Relaxed structures from a DFT study of Na on Ti's site in TiO2 (I41/amd)

They can include metastable forms and reference structures, such as a clean host or a free molecule. Learned potentials proposed many of the starting structures, and made any amorphous part.

A periodic cell (NaO48Ti23, charge -1), relaxed in DD-RSH-CAM:
72
Lattice="0 0 9.58 -7.5551 7.5551 0 -9.4438 -1.8888 4.79" pbc="T T T"
Ti -3.835 2.817 1.237
Ti -7.413 6.599 1.216
O -5.735 2.825 1.646
O -9.375 6.777 1.588
O -7.613 2.875 3.138
O -11.31 6.661 3.11
O -7.501 6.682 3.174
O -3.921 2.849 3.264
Ti -5.611 -0.987 3.552
Ti -5.729 2.791 3.629
Ti -9.448 2.88 3.596
Ti -9.4 6.677 3.556
O -9.484 0.985 3.753
O -9.461 4.865 3.922
O -5.738 0.89 4.011
O -1.932 1 4.045
O -13.224 4.695 3.998
O -5.718 4.698 4.075
O -9.358 3.055 5.425
O -5.507 -1.031 5.51
O -13.189 2.809 5.546
O -9.437 6.679 5.539
O -8.612 -0.791 5.646
O -5.833 2.764 5.596
Ti -9.43 4.78 5.946
Ti -5.664 0.796 5.965
Ti -1.891 0.973 6.017
Na -9.589 1.088 5.988
Ti -5.704 4.648 6.02
Ti -13.157 4.655 5.988
O -7.701 0.126 6.33
O -3.834 0.918 6.385
O -11.309 4.69 6.428
O -15.026 4.556 6.466
O -7.561 4.817 6.46
O -11.556 0.855 6.551
O -5.832 0.968 7.815
O -1.945 0.98 7.947
O -13.195 4.723 7.975
O -5.699 4.745 7.992
O -9.439 4.79 7.976
O -9.483 0.98 8.224
Ti -3.816 0.97 8.343
Ti -11.375 0.947 8.38
Ti -15.068 4.666 8.42
Ti -11.31 4.729 8.406
Ti -7.582 4.752 8.419
Ti -7.732 0.853 8.459
O -3.846 2.827 8.79
O -11.378 2.854 8.825
O -7.591 2.889 8.813
O -11.357 6.642 8.773
O -7.538 -1.003 8.857
O -7.578 6.781 8.953
O -7.564 0.933 10.335
O -3.873 0.949 10.306
O -11.303 4.768 10.346
O -11.394 0.966 10.427
O -15.083 4.688 10.388
O -7.535 4.775 10.382
Ti -11.262 6.648 10.745
Ti -7.489 -1.017 10.777
Ti -11.322 2.822 10.778
Ti -7.585 2.829 10.752
O -9.466 2.892 11.127
O -5.634 -0.974 11.166
O -9.432 -0.935 11.218
O -13.27 2.801 11.208
O -7.498 -0.96 12.696
O -11.355 2.878 12.728
Ti -9.35 -0.764 13.096
Ti -13.23 2.812 13.149

A periodic cell (NaO48Ti23, charge -3), relaxed in DD-RSH-CAM:
72
Lattice="0 0 9.58 -7.5551 7.5551 0 -9.4438 -1.8888 4.79" pbc="T T T"
Ti -7.554 6.607 1.135
Ti -3.779 2.833 1.261
O -9.448 6.605 1.603
O -5.698 2.833 1.651
O -7.543 6.66 3.143
O -3.873 2.836 3.248
O -7.582 2.855 3.16
O -11.34 6.645 3.161
Ti -5.67 -0.931 3.595
Ti -9.446 2.767 3.601
Ti -5.68 2.821 3.612
Ti -9.433 6.622 3.574
O -9.442 0.943 3.718
O -9.44 4.817 3.938
O -5.712 0.932 4.041
O -1.912 0.973 4.026
O -13.219 4.721 4.022
O -5.702 4.729 4.026
O -9.435 -1.106 5.43
O -9.466 2.993 5.43
O -9.448 6.644 5.534
O -5.653 -0.954 5.566
O -13.243 2.844 5.566
O -5.663 2.838 5.581
Ti -9.443 4.724 5.922
Na -9.443 0.943 5.987
Ti -1.876 0.958 5.989
Ti -13.221 4.722 5.988
Ti -5.663 4.725 5.986
Ti -5.662 0.943 6.052
O -3.746 0.951 6.441
O -15.1 4.706 6.41
O -11.343 4.746 6.41
O -7.552 4.731 6.391
O -7.394 0.94 6.545
O -11.492 0.957 6.544
O -1.859 0.915 7.948
O -9.454 4.666 7.933
O -5.657 4.677 7.948
O -5.567 0.933 8.037
O -13.22 4.719 7.953
O -9.443 0.943 8.256
Ti -11.275 0.944 8.372
Ti -7.62 0.944 8.373
Ti -3.766 0.954 8.403
Ti -15.124 4.727 8.38
Ti -11.319 4.717 8.379
Ti -7.567 4.709 8.362
O -7.546 6.513 8.727
O -7.522 -0.964 8.819
O -7.527 2.805 8.817
O -3.725 2.844 8.834
O -11.36 2.851 8.819
O -11.288 6.601 8.817
O -15.099 4.711 10.345
O -11.351 4.733 10.345
O -7.557 4.69 10.324
O -7.528 0.928 10.419
O -3.786 0.94 10.373
O -11.364 0.961 10.417
Ti -7.57 -0.928 10.778
Ti -11.318 2.818 10.778
Ti -7.568 2.822 10.778
Ti -11.334 6.606 10.779
O -9.428 -0.972 11.135
O -9.46 2.863 11.137
O -5.655 -0.954 11.21
O -13.233 2.85 11.209
O -7.536 -0.978 12.736
O -11.351 2.861 12.736
Ti -9.443 -0.887 13.182
Ti -13.219 2.82 13.175

A periodic cell (NaO48Ti23, charge -2, net moment 1 μB), relaxed in DD-RSH-CAM:
72
Lattice="0 0 9.58 -7.5551 7.5551 0 -9.4438 -1.8888 4.79" pbc="T T T"
Ti -7.549 6.587 1.172
Ti -3.787 2.837 1.267
O -9.449 6.615 1.612
O -5.715 2.836 1.668
O -7.548 6.667 3.147
O -7.616 2.806 3.18
O -11.341 6.659 3.169
O -3.875 2.84 3.255
Ti -5.665 -0.931 3.607
O -9.444 0.943 3.635
Ti -5.668 2.812 3.624
Ti -9.455 3.005 3.589
Ti -9.44 6.703 3.569
O -9.439 4.845 3.915
O -1.917 0.991 4.028
O -13.218 4.721 4.025
O -5.723 4.722 4.03
O -5.704 0.929 4.05
O -9.416 -1.132 5.418
O -9.476 3.018 5.42
O -9.457 6.648 5.531
O -5.649 -0.956 5.574
O -13.248 2.845 5.573
O -5.648 2.833 5.591
Na -9.444 0.943 5.938
Ti -1.873 0.975 5.998
Ti -13.221 4.721 5.995
Ti -9.448 4.744 5.96
Ti -5.657 4.72 5.99
Ti -5.658 0.938 6.058
O -15.101 4.691 6.425
O -7.551 4.722 6.402
O -11.343 4.759 6.425
O -7.398 0.933 6.54
O -3.73 0.946 6.456
O -11.49 0.964 6.538
O -9.45 4.658 7.936
O -5.567 0.928 8.044
O -1.828 0.966 7.968
O -13.221 4.719 7.966
O -5.657 4.664 7.957
O -9.444 0.943 8.229
Ti -7.628 0.915 8.36
Ti -11.266 0.974 8.359
Ti -3.778 0.964 8.414
Ti -7.559 4.628 8.357
Ti -15.115 4.714 8.392
Ti -11.328 4.731 8.391
O -7.555 6.484 8.703
O -7.519 -0.966 8.825
O -7.522 2.785 8.82
O -3.733 2.846 8.841
O -11.363 2.854 8.826
O -11.266 6.609 8.821
O -7.546 4.685 10.32
O -7.548 0.924 10.419
O -3.801 0.944 10.381
O -11.343 0.966 10.418
O -15.081 4.703 10.352
O -11.369 4.741 10.352
Ti -7.566 -0.93 10.777
Ti -11.322 2.82 10.777
Ti -7.572 2.803 10.789
Ti -11.341 6.611 10.782
O -9.425 -1.04 11.133
O -9.463 2.932 11.135
O -5.664 -0.954 11.225
O -13.224 2.848 11.225
O -7.557 -0.953 12.753
O -11.33 2.836 12.752
Ti -9.435 -1.121 13.167
Ti -13.224 2.818 13.188

A periodic cell (NaO48Ti23, charge +3, net moment 2 μB), relaxed in HSE06:
72
Lattice="0 0 9.58 -7.5551 7.5551 0 -9.4438 -1.8888 4.79" pbc="T T T"
Ti -4.049 2.86 1.171
Ti -7.538 6.589 1.178
O -5.758 2.824 1.525
O -9.431 6.642 1.65
O -7.618 2.75 3.124
O -3.892 2.832 3.109
Ti -9.516 2.469 3.223
O -11.295 6.627 3.247
O -7.575 6.591 3.198
Ti -9.421 6.889 3.525
Ti -5.654 -0.962 3.625
Ti -5.812 2.816 3.65
O -9.443 4.637 3.672
O -1.841 1.081 3.999
O -5.746 4.696 4.017
O -5.673 0.923 4.057
O -13.244 4.7 4.055
O -9.48 3.879 4.732
O -9.414 -1.109 5.487
O -5.638 2.833 5.546
O -9.443 6.68 5.524
O -5.597 -0.974 5.607
O -13.16 2.814 5.618
Na -9.051 1.003 5.694
Ti -5.551 0.915 6.003
Ti -13.248 4.729 6.027
Ti -5.73 4.724 5.988
Ti -1.825 1.016 6.077
O -15.102 4.642 6.427
Ti -9.474 5.087 6.363
O -3.706 0.949 6.497
O -7.629 4.648 6.457
O -11.309 4.717 6.509
O -7.262 0.952 6.609
O -10.884 1.33 6.754
O -9.97 1.234 7.686
O -1.803 0.775 7.973
O -5.674 4.591 8
O -13.255 4.804 8.012
O -9.473 4.823 8.147
O -5.463 0.899 8.187
Ti -7.188 0.857 8.419
Ti -7.489 4.617 8.449
Ti -15.164 4.715 8.409
Ti -3.592 0.972 8.473
Ti -11.449 4.816 8.475
Ti -11.678 1.067 8.649
O -7.619 -0.957 8.797
O -7.643 2.719 8.766
O -3.707 2.845 8.829
O -7.459 6.477 8.751
O -11.533 2.911 8.882
O -11.31 6.645 8.9
O -7.49 0.886 10.412
O -7.602 4.633 10.36
O -15.136 4.692 10.37
O -11.521 0.978 10.481
O -3.613 1.022 10.46
O -11.352 4.785 10.456
Ti -7.65 2.766 10.674
Ti -7.567 -0.949 10.797
Ti -11.504 2.992 10.815
Ti -11.344 6.687 10.849
O -9.529 2.686 10.982
O -9.419 -0.966 11.144
O -5.629 -0.909 11.238
O -13.308 2.91 11.22
O -11.377 2.871 12.728
O -7.519 -1.006 12.767
Ti -9.353 -1.123 13.23
O -9.536 0.831 13.242
Ti -13.245 2.847 13.213

A periodic cell (NaO48Ti23, net moment 1 μB), relaxed in HSE06:
72
Lattice="0 0 9.58 -7.5551 7.5551 0 -9.4438 -1.8888 4.79" pbc="T T T"
Ti -3.835 2.831 1.214
Ti -7.553 6.399 1.252
O -5.741 2.841 1.639
O -9.439 6.67 1.608
O -7.627 2.858 3.144
O -11.355 6.653 3.141
O -7.551 6.676 3.19
O -3.907 2.872 3.284
Ti -5.659 -0.971 3.591
Ti -5.705 2.807 3.617
Ti -9.506 2.857 3.632
Ti -9.472 6.643 3.577
O -9.471 0.955 3.826
O -9.481 4.816 3.917
O -5.743 0.921 3.996
O -1.964 0.985 3.997
O -13.242 4.709 4.005
O -5.741 4.71 4.043
O -5.546 -0.982 5.54
O -9.408 3.007 5.461
O -9.448 6.653 5.539
O -13.226 2.83 5.569
O -5.78 2.791 5.601
O -8.117 -0.509 5.846
Ti -1.88 0.963 5.939
Ti -9.457 4.756 5.942
Ti -5.506 0.912 5.956
Na -9.618 1.023 6.006
Ti -13.196 4.691 5.992
Ti -5.678 4.692 5.999
O -3.759 0.939 6.345
O -7.505 0.492 6.394
O -15.099 4.619 6.435
O -11.327 4.707 6.411
O -7.566 4.747 6.409
O -11.564 0.84 6.531
O -5.68 0.962 7.872
O -1.922 0.986 7.897
O -13.214 4.7 7.964
O -9.428 4.79 7.972
O -5.716 4.778 7.992
O -9.457 0.899 8.221
Ti -7.584 4.495 8.317
Ti -11.399 0.953 8.373
Ti -3.84 0.96 8.384
Ti -15.11 4.671 8.376
Ti -11.331 4.725 8.382
Ti -7.73 0.832 8.505
O -7.554 2.769 8.7
O -7.482 -1.001 8.805
O -11.344 2.848 8.792
O -3.824 2.844 8.802
O -11.329 6.62 8.773
O -7.58 7.152 9.232
O -3.879 0.94 10.317
O -11.343 4.738 10.347
O -7.593 4.675 10.273
O -7.563 0.923 10.394
O -11.399 0.97 10.395
O -15.109 4.685 10.38
Ti -11.306 6.61 10.742
Ti -7.453 -1.048 10.783
Ti -11.338 2.821 10.765
Ti -7.604 2.76 10.85
O -9.44 -0.939 11.094
O -9.483 2.858 11.132
O -5.638 -0.982 11.151
O -13.269 2.81 11.203
O -7.526 -0.977 12.67
O -11.37 2.863 12.744
Ti -9.466 -0.753 12.952
Ti -13.245 2.829 13.17

A periodic cell (NaO48Ti23, charge +3, net moment 2 μB), relaxed in DD-RSH-CAM:
72
Lattice="0 0 9.58 -7.5551 7.5551 0 -9.4438 -1.8888 4.79" pbc="T T T"
Ti -4.064 2.861 1.159
Ti -7.541 6.576 1.177
O -5.764 2.82 1.537
O -9.438 6.653 1.661
O -7.617 2.762 3.114
O -3.9 2.85 3.099
Ti -9.505 2.454 3.25
O -11.294 6.63 3.237
O -7.58 6.616 3.192
Ti -9.427 6.91 3.526
Ti -5.66 -0.962 3.621
O -9.486 0.822 3.696
Ti -5.811 2.823 3.651
O -9.45 4.626 3.699
O -1.877 1.086 4.014
O -5.755 4.704 4.027
O -5.68 0.929 4.065
O -13.225 4.701 4.063
O -9.486 3.863 4.747
O -9.415 -1.149 5.459
O -5.642 2.841 5.536
O -9.441 6.684 5.514
O -5.615 -0.969 5.593
O -13.177 2.815 5.609
Na -9.039 0.916 5.743
Ti -5.558 0.921 5.997
Ti -13.252 4.734 6.026
Ti -5.716 4.737 5.989
Ti -1.837 1.02 6.074
Ti -9.471 5.088 6.346
O -15.107 4.644 6.437
O -3.707 0.954 6.494
O -7.62 4.686 6.462
O -11.317 4.752 6.515
O -7.252 0.969 6.626
O -10.891 1.26 6.765
O -9.988 1.221 7.692
O -1.806 0.81 7.961
O -5.668 4.611 7.987
O -13.252 4.791 7.999
O -9.473 4.797 8.114
O -5.448 0.9 8.173
Ti -7.164 0.863 8.431
Ti -7.487 4.626 8.439
Ti -15.163 4.719 8.402
Ti -3.597 0.965 8.474
Ti -11.448 4.817 8.469
Ti -11.691 1.079 8.644
O -7.586 -0.954 8.805
O -7.602 2.726 8.779
O -3.725 2.847 8.838
O -7.484 6.466 8.751
O -11.533 2.911 8.892
O -11.299 6.642 8.903
O -7.605 4.632 10.35
O -7.503 0.89 10.396
O -3.64 1.021 10.444
O -15.129 4.698 10.355
O -11.357 4.783 10.442
O -11.508 0.987 10.466
Ti -7.64 2.776 10.677
Ti -7.566 -0.947 10.792
Ti -11.491 2.988 10.825
Ti -11.345 6.677 10.848
O -9.521 2.693 11.02
O -9.421 -0.969 11.15
O -5.626 -0.899 11.247
O -13.298 2.914 11.228
O -7.517 -1.031 12.75
O -11.369 2.844 12.723
Ti -9.358 -1.126 13.206
Ti -13.246 2.847 13.213

A periodic cell (NaO48Ti23, net moment 1 μB), relaxed in DD-RSH-CAM:
72
Lattice="0 0 9.58 -7.5551 7.5551 0 -9.4438 -1.8888 4.79" pbc="T T T"
Ti -3.834 2.829 1.223
Ti -7.557 6.385 1.252
O -5.743 2.831 1.645
O -9.438 6.644 1.617
O -7.625 2.851 3.135
O -11.357 6.645 3.133
O -7.55 6.654 3.178
O -3.911 2.866 3.272
Ti -5.657 -0.97 3.591
Ti -9.508 2.849 3.621
Ti -5.699 2.807 3.617
Ti -9.475 6.638 3.575
O -9.474 0.96 3.828
O -9.484 4.826 3.922
O -5.721 0.918 4.01
O -1.96 0.985 4.011
O -13.251 4.706 4.012
O -5.733 4.711 4.047
O -9.427 3.027 5.439
O -5.554 -0.981 5.531
O -9.441 6.657 5.531
O -13.234 2.831 5.56
O -5.746 2.789 5.588
O -8.102 -0.461 5.852
Ti -1.886 0.966 5.94
Ti -9.462 4.761 5.929
Ti -5.501 0.907 5.962
Na -9.624 1.054 6.012
Ti -13.2 4.69 5.99
Ti -5.675 4.693 5.996
O -7.495 0.533 6.402
O -3.754 0.934 6.359
O -15.107 4.629 6.442
O -11.332 4.716 6.416
O -7.565 4.721 6.403
O -11.57 0.861 6.543
O -5.665 0.958 7.873
O -1.918 0.991 7.892
O -13.215 4.705 7.952
O -5.72 4.748 7.976
O -9.427 4.765 7.953
O -9.46 0.897 8.223
Ti -7.587 4.463 8.3
Ti -11.39 0.952 8.377
Ti -3.832 0.961 8.392
Ti -15.109 4.671 8.377
Ti -11.33 4.723 8.38
Ti -7.735 0.83 8.5
O -7.56 2.753 8.708
O -7.501 -1.003 8.817
O -3.821 2.842 8.813
O -11.35 2.85 8.801
O -11.322 6.617 8.785
O -7.574 7.195 9.266
O -7.593 4.672 10.249
O -3.863 0.936 10.316
O -11.34 4.735 10.336
O -7.567 0.92 10.382
O -11.398 0.971 10.387
O -15.109 4.685 10.373
Ti -11.315 6.605 10.743
Ti -7.461 -1.044 10.785
Ti -11.34 2.823 10.764
Ti -7.604 2.757 10.847
O -9.441 -0.94 11.115
O -9.484 2.854 11.14
O -5.641 -0.987 11.16
O -13.269 2.815 11.212
O -7.528 -0.96 12.665
O -11.374 2.861 12.734
Ti -9.473 -0.744 12.957
Ti -13.247 2.826 13.17

A periodic cell (NaO48Ti23, charge +2, atomic moments summing to 0.9 μB), relaxed in r2SCAN:
72
Lattice="0 0 9.58 -7.5551 7.5551 0 -9.4438 -1.8888 4.79" pbc="T T T"
Ti -3.83 2.823 1.229
Ti -7.546 6.33 1.285
O -9.383 6.874 1.508
O -5.746 2.832 1.643
O -11.333 6.728 3.108
O -7.664 2.65 3.161
O -7.541 6.68 3.174
O -3.907 2.892 3.281
Ti -9.483 3.208 3.482
Ti -9.453 6.818 3.507
Ti -5.629 -0.969 3.563
Ti -5.765 2.79 3.61
O -9.509 4.949 3.644
O -5.715 0.905 3.996
O -1.99 1.032 4.028
O -13.14 4.706 3.976
O -5.821 4.68 4.013
O -9.204 0.196 4.768
O -9.256 3.202 5.289
O -9.462 6.678 5.484
O -5.677 -0.972 5.558
O -8.296 -0.276 5.642
O -13.238 2.821 5.58
O -5.779 2.78 5.622
Ti -5.533 0.893 5.973
Ti -1.894 1.025 5.971
Ti -13.196 4.69 5.964
Ti -5.664 4.661 6.002
Ti -9.43 4.876 5.989
O -7.675 0.751 6.281
O -3.759 0.898 6.381
Na -9.674 1.647 6.396
O -15.13 4.712 6.358
O -11.319 4.742 6.369
O -11.524 0.777 6.507
O -7.531 4.865 6.455
O -5.731 0.956 7.878
O -13.215 4.64 7.945
O -9.434 4.735 7.939
O -1.841 1.053 7.976
O -5.669 4.708 8.012
O -9.468 0.852 8.33
Ti -11.461 0.981 8.366
Ti -3.878 0.978 8.395
Ti -7.536 4.603 8.364
Ti -15.079 4.653 8.365
Ti -11.326 4.738 8.368
Ti -7.716 0.842 8.523
O -11.305 6.63 8.734
O -7.447 -1.022 8.771
O -7.556 2.786 8.763
O -3.809 2.829 8.789
O -11.323 2.853 8.766
O -7.552 6.612 8.925
O -3.968 0.943 10.322
O -15.045 4.652 10.345
O -7.565 0.849 10.413
O -11.408 0.966 10.427
O -7.622 4.619 10.427
O -11.287 4.752 10.354
Ti -7.431 -1.08 10.74
Ti -11.336 2.834 10.749
Ti -11.288 6.632 10.717
Ti -7.587 2.689 10.81
O -9.432 -1.099 11.063
O -5.63 -1.017 11.149
O -9.475 2.832 11.079
O -13.236 2.832 11.191
O -7.557 -1.015 12.704
O -11.305 2.734 12.765
Ti -9.461 -1.23 12.894
Ti -13.202 2.809 13.167
